Relaxed structures: C3H3BrO2

Hydrostatic pressure was applied to C3H3BrO2. The atoms and the lattice relaxed at each pressure.

C3H3BrO2 (Cmc21), relaxed in HSE06+D3 (VASP) (doubtful: two programs disagree under rVV10):
{"group": "Cmc2_1", "cell": {"a": 6.429, "b": 10.729, "c": 6.394}, "sites": [["Br", "4a", 0, 0.0951, 0.5864], ["C", "4a", 0, 0.2587, 0.687], ["C", "4a", 0, 0.2863, 0.8945], ["C", "4a", 0, 0.3612, 0.5466], ["H", "4a", 0, 0.2505, 0.1838], ["H", "4a", 0, 0.3843, 0.9373], ["H", "4a", 0, 0.4522, 0.6261], ["O", "4a", 0, 0.2053, 0.0455], ["O", "4a", 0, 0.3577, 0.3535]]}

C3H3BrO2 (Cmc21), relaxed in rVV10 (VASP) (doubtful: two programs disagree under rVV10):
{"group": "Cmc2_1", "cell": {"a": 6.189, "b": 10.549, "c": 6.414}, "sites": [["Br", "4a", 0, 0.09, 0.5824], ["C", "4a", 0, 0.2596, 0.6863], ["C", "4a", 0, 0.2861, 0.8957], ["C", "4a", 0, 0.3642, 0.5459], ["H", "4a", 0, 0.2471, 0.1866], ["H", "4a", 0, 0.3857, 0.9422], ["H", "4a", 0, 0.4574, 0.6255], ["O", "4a", 0, 0.2006, 0.0458], ["O", "4a", 0, 0.3605, 0.3501]]}

C3H3BrO2 (Cmc21), relaxed in r2SCAN+D3(BJ) (VASP) (doubtful: two programs disagree under rVV10):
{"group": "Cmc2_1", "cell": {"a": 6.187, "b": 10.625, "c": 6.35}, "sites": [["Br", "4a", 0, 0.0932, 0.5825], ["C", "4a", 0, 0.259, 0.6861], ["C", "4a", 0, 0.2856, 0.8964], ["C", "4a", 0, 0.3623, 0.545], ["H", "4a", 0, 0.2484, 0.1877], ["H", "4a", 0, 0.3843, 0.9421], ["H", "4a", 0, 0.4544, 0.6249], ["O", "4a", 0, 0.2021, 0.047], ["O", "4a", 0, 0.3584, 0.349]]}

C3H3BrO2 (Cmc21), relaxed in PBEsol+D4 (our DFT code):
{"group": "Cmc2_1", "cell": {"a": 6.282, "b": 10.537, "c": 6.305}, "sites": [["Br", "4a", 0, 0.0918, 0.5809], ["C", "4a", 0, 0.2586, 0.6842], ["C", "4a", 0, 0.2861, 0.897], ["C", "4a", 0, 0.3628, 0.5434], ["H", "4a", 0, 0.2538, 0.1935], ["H", "4a", 0, 0.3872, 0.9404], ["H", "4a", 0, 0.4563, 0.6261], ["O", "4a", 0, 0.2036, 0.0493], ["O", "4a", 0, 0.3606, 0.3457]]}

C3H3BrO2 (Cmc21), at 1 GPa, relaxed in HSE06+D3 (VASP):
{"group": "Cmc2_1", "cell": {"a": 6.174, "b": 10.472, "c": 6.36}, "sites": [["Br", "4a", 0, 0.0911, 0.5844], ["C", "4a", 0, 0.2583, 0.6863], ["C", "4a", 0, 0.2865, 0.8947], ["C", "4a", 0, 0.3635, 0.5464], ["H", "4a", 0, 0.2503, 0.1855], ["H", "4a", 0, 0.3868, 0.9374], ["H", "4a", 0, 0.4563, 0.6273], ["O", "4a", 0, 0.2036, 0.0465], ["O", "4a", 0, 0.3603, 0.3521]]}

C3H3BrO2 (Cmc21), at 1 GPa, relaxed in rVV10 (VASP):
{"group": "Cmc2_1", "cell": {"a": 5.997, "b": 10.378, "c": 6.389}, "sites": [["Br", "4a", 0, 0.0875, 0.5814], ["C", "4a", 0, 0.2595, 0.6858], ["C", "4a", 0, 0.2866, 0.8957], ["C", "4a", 0, 0.366, 0.5458], ["H", "4a", 0, 0.2475, 0.1879], ["H", "4a", 0, 0.3878, 0.9419], ["H", "4a", 0, 0.4603, 0.6264], ["O", "4a", 0, 0.1999, 0.0466], ["O", "4a", 0, 0.3626, 0.3492]]}

C3H3BrO2 (Cmc21), at 1 GPa, relaxed in r2SCAN+D3(BJ) (VASP):
{"group": "Cmc2_1", "cell": {"a": 5.982, "b": 10.413, "c": 6.325}, "sites": [["Br", "4a", 0, 0.0902, 0.0813], ["C", "4a", 0, 0.259, 0.1855], ["C", "4a", 0, 0.2862, 0.3964], ["C", "4a", 0, 0.3645, 0.0449], ["H", "4a", 0, 0.2488, 0.689], ["H", "4a", 0, 0.3868, 0.4417], ["H", "4a", 0, 0.4581, 0.1259], ["O", "4a", 0, 0.2012, 0.5477], ["O", "4a", 0, 0.3609, 0.8481]]}

C3H3BrO2 (Cmc21), at 1 GPa, relaxed in PBEsol+D4 (our DFT code):
{"group": "Cmc2_1", "cell": {"a": 5.989, "b": 10.3, "c": 6.283}, "sites": [["Br", "4a", 0, 0.088, 0.5795], ["C", "4a", 0, 0.2582, 0.6838], ["C", "4a", 0, 0.2864, 0.8971], ["C", "4a", 0, 0.365, 0.5434], ["H", "4a", 0, 0.2539, 0.1948], ["H", "4a", 0, 0.3898, 0.9401], ["H", "4a", 0, 0.4602, 0.6271], ["O", "4a", 0, 0.2022, 0.0499], ["O", "4a", 0, 0.3628, 0.3448]]}

C3H3BrO2 (Cmc21), at 2 GPa, relaxed in HSE06+D3 (VASP):
{"group": "Cmc2_1", "cell": {"a": 6.001, "b": 10.3, "c": 6.339}, "sites": [["Br", "4a", 0, 0.0883, 0.5839], ["C", "4a", 0, 0.258, 0.6859], ["C", "4a", 0, 0.2869, 0.8948], ["C", "4a", 0, 0.365, 0.5462], ["H", "4a", 0, 0.2505, 0.1866], ["H", "4a", 0, 0.3888, 0.9371], ["H", "4a", 0, 0.459, 0.6279], ["O", "4a", 0, 0.2027, 0.0471], ["O", "4a", 0, 0.3619, 0.3512]]}

C3H3BrO2 (Cmc21), at 2 GPa, relaxed in rVV10 (VASP):
{"group": "Cmc2_1", "cell": {"a": 5.863, "b": 10.256, "c": 6.367}, "sites": [["Br", "4a", 0, 0.0856, 0.0806], ["C", "4a", 0, 0.2593, 0.1854], ["C", "4a", 0, 0.2869, 0.3958], ["C", "4a", 0, 0.3672, 0.0456], ["H", "4a", 0, 0.2478, 0.6891], ["H", "4a", 0, 0.3892, 0.4417], ["H", "4a", 0, 0.4624, 0.127], ["O", "4a", 0, 0.1993, 0.5472], ["O", "4a", 0, 0.3639, 0.8482]]}

C3H3BrO2 (Cmc21), at 2 GPa, relaxed in r2SCAN+D3(BJ) (VASP):
{"group": "Cmc2_1", "cell": {"a": 5.841, "b": 10.27, "c": 6.306}, "sites": [["Br", "4a", 0, 0.0881, 0.0805], ["C", "4a", 0, 0.2589, 0.1852], ["C", "4a", 0, 0.2867, 0.3965], ["C", "4a", 0, 0.366, 0.0448], ["H", "4a", 0, 0.2492, 0.69], ["H", "4a", 0, 0.3887, 0.4414], ["H", "4a", 0, 0.4606, 0.1266], ["O", "4a", 0, 0.2007, 0.5482], ["O", "4a", 0, 0.3625, 0.8473]]}

C3H3BrO2 (Cmc21), at 2 GPa, relaxed in PBEsol+D4 (our DFT code):
{"group": "Cmc2_1", "cell": {"a": 5.816, "b": 10.158, "c": 6.262}, "sites": [["Br", "4a", 0, 0.0858, 0.0784], ["C", "4a", 0, 0.258, 0.1833], ["C", "4a", 0, 0.2867, 0.3972], ["C", "4a", 0, 0.3664, 0.0434], ["H", "4a", 0, 0.2541, 0.696], ["H", "4a", 0, 0.3915, 0.4399], ["H", "4a", 0, 0.4627, 0.1279], ["O", "4a", 0, 0.2013, 0.5504], ["O", "4a", 0, 0.3644, 0.844]]}

C3H3BrO2 (Cmc21), at 3 GPa, relaxed in HSE06+D3 (VASP):
{"group": "Cmc2_1", "cell": {"a": 5.876, "b": 10.188, "c": 6.315}, "sites": [["Br", "4a", 0, 0.0869, 0.0825], ["C", "4a", 0, 0.258, 0.1854], ["C", "4a", 0, 0.2871, 0.395], ["C", "4a", 0, 0.3663, 0.0461], ["H", "4a", 0, 0.2507, 0.6878], ["H", "4a", 0, 0.3902, 0.4372], ["H", "4a", 0, 0.4611, 0.1286], ["O", "4a", 0, 0.2021, 0.5477], ["O", "4a", 0, 0.3635, 0.8502]]}

C3H3BrO2 (Cmc21), at 3 GPa, relaxed in rVV10 (VASP):
{"group": "Cmc2_1", "cell": {"a": 5.76, "b": 10.16, "c": 6.345}, "sites": [["Br", "4a", 0, 0.0843, 0.0797], ["C", "4a", 0, 0.2592, 0.1849], ["C", "4a", 0, 0.2871, 0.396], ["C", "4a", 0, 0.3682, 0.0455], ["H", "4a", 0, 0.2481, 0.6902], ["H", "4a", 0, 0.3904, 0.4416], ["H", "4a", 0, 0.464, 0.1276], ["O", "4a", 0, 0.1989, 0.5478], ["O", "4a", 0, 0.3651, 0.8474]]}

C3H3BrO2 (Cmc21), at 3 GPa, relaxed in r2SCAN+D3(BJ) (VASP):
{"group": "Cmc2_1", "cell": {"a": 5.734, "b": 10.16, "c": 6.285}, "sites": [["Br", "4a", 0, 0.0864, 0.0797], ["C", "4a", 0, 0.2588, 0.1847], ["C", "4a", 0, 0.2869, 0.3966], ["C", "4a", 0, 0.3671, 0.0447], ["H", "4a", 0, 0.2496, 0.6912], ["H", "4a", 0, 0.39, 0.4411], ["H", "4a", 0, 0.4624, 0.1272], ["O", "4a", 0, 0.2002, 0.5488], ["O", "4a", 0, 0.3638, 0.8465]]}

C3H3BrO2 (Cmc21), at 3 GPa, relaxed in PBEsol+D4 (our DFT code):
{"group": "Cmc2_1", "cell": {"a": 5.693, "b": 10.048, "c": 6.243}, "sites": [["Br", "4a", 0, 0.0841, 0.0776], ["C", "4a", 0, 0.2579, 0.1829], ["C", "4a", 0, 0.2869, 0.3973], ["C", "4a", 0, 0.3675, 0.0433], ["H", "4a", 0, 0.2543, 0.6972], ["H", "4a", 0, 0.3928, 0.4398], ["H", "4a", 0, 0.4646, 0.1285], ["O", "4a", 0, 0.2007, 0.5508], ["O", "4a", 0, 0.3656, 0.8432]]}

C3H3BrO2 (Cmc21), at 4 GPa, relaxed in HSE06+D3 (VASP):
{"group": "Cmc2_1", "cell": {"a": 5.771, "b": 10.09, "c": 6.29}, "sites": [["Br", "4a", 0, 0.0854, 0.0813], ["C", "4a", 0, 0.2578, 0.1849], ["C", "4a", 0, 0.2873, 0.3952], ["C", "4a", 0, 0.3673, 0.0459], ["H", "4a", 0, 0.2509, 0.6891], ["H", "4a", 0, 0.3913, 0.4372], ["H", "4a", 0, 0.4627, 0.1293], ["O", "4a", 0, 0.2015, 0.5484], ["O", "4a", 0, 0.3648, 0.8492]]}

C3H3BrO2 (Cmc21), at 4 GPa, relaxed in rVV10 (VASP):
{"group": "Cmc2_1", "cell": {"a": 5.677, "b": 10.085, "c": 6.322}, "sites": [["Br", "4a", 0, 0.0833, 0.0787], ["C", "4a", 0, 0.2592, 0.1845], ["C", "4a", 0, 0.2873, 0.3961], ["C", "4a", 0, 0.369, 0.0453], ["H", "4a", 0, 0.2484, 0.6913], ["H", "4a", 0, 0.3913, 0.4416], ["H", "4a", 0, 0.4653, 0.1282], ["O", "4a", 0, 0.1985, 0.5483], ["O", "4a", 0, 0.3662, 0.8465]]}

C3H3BrO2 (Cmc21), at 4 GPa, relaxed in r2SCAN+D3(BJ) (VASP):
{"group": "Cmc2_1", "cell": {"a": 5.648, "b": 10.079, "c": 6.264}, "sites": [["Br", "4a", 0, 0.0854, 0.0786], ["C", "4a", 0, 0.2588, 0.1843], ["C", "4a", 0, 0.2871, 0.3967], ["C", "4a", 0, 0.3681, 0.0446], ["H", "4a", 0, 0.2499, 0.6922], ["H", "4a", 0, 0.391, 0.4411], ["H", "4a", 0, 0.4639, 0.1279], ["O", "4a", 0, 0.1998, 0.5493], ["O", "4a", 0, 0.365, 0.8457]]}

C3H3BrO2 (Cmc21), at 4 GPa, relaxed in PBEsol+D4 (our DFT code):
{"group": "Cmc2_1", "cell": {"a": 5.592, "b": 9.959, "c": 6.23}, "sites": [["Br", "4a", 0, 0.0827, 0.0774], ["C", "4a", 0, 0.2579, 0.1827], ["C", "4a", 0, 0.2873, 0.3973], ["C", "4a", 0, 0.3684, 0.0433], ["H", "4a", 0, 0.2546, 0.6978], ["H", "4a", 0, 0.3941, 0.4395], ["H", "4a", 0, 0.4662, 0.1289], ["O", "4a", 0, 0.2003, 0.551], ["O", "4a", 0, 0.3666, 0.8427]]}
